Relaxed structures: Sr2InTaO6

In Sr2InTaO6, every Ta atom was replaced by V or Nb. Each began in the structure of Sr2InTaO6, and the atoms and the lattice relaxed within its symmetry.

Sr2InTaO6 (Fm-3m), unstable to distortion according to a learned potential, relaxed in r2SCAN (VASP):
{"group": "Fm-3m", "cell": {"a": 8.188}, "sites": [["In", "4a", 0, 0, 0], ["O", "24e", 0, 0, 0.2589], ["Sr", "8c", 0.25, 0.25, 0.25], ["Ta", "4b", 0, 0, 0.5]]}

Sr2InVO6 (Fm-3m), unstable to distortion according to a learned potential, relaxed in r2SCAN (VASP):
{"group": "Fm-3m", "cell": {"a": 7.973}, "sites": [["In", "4a", 0, 0, 0], ["O", "24e", 0, 0, 0.2655], ["Sr", "8c", 0.25, 0.25, 0.25], ["V", "4b", 0, 0, 0.5]]}

Sr2InNbO6 (Fm-3m), unstable to distortion according to a learned potential, relaxed in r2SCAN (VASP):
{"group": "Fm-3m", "cell": {"a": 8.183}, "sites": [["In", "4a", 0, 0, 0], ["Nb", "4b", 0, 0, 0.5], ["O", "24e", 0, 0, 0.2591], ["Sr", "8c", 0.25, 0.25, 0.25]]}

Sr2InVO6 (Fm-3m), held on the lattice of Sr2InTaO6, relaxed in r2SCAN (VASP):
{"group": "Fm-3m", "cell": {"a": 8.188}, "sites": [["In", "4a", 0, 0, 0], ["O", "24e", 0, 0, 0.2668], ["Sr", "8c", 0.25, 0.25, 0.25], ["V", "4b", 0, 0, 0.5]]}

Sr2InVO6 (Fm-3m), held on the lattice of Sr2InTaO6, relaxed in PBEsol (GPAW):
{"group": "Fm-3m", "cell": {"a": 8.162}, "sites": [["In", "4a", 0, 0, 0], ["O", "24e", 0, 0, 0.266], ["Sr", "8c", 0.25, 0.25, 0.25], ["V", "4b", 0, 0, 0.5]]}
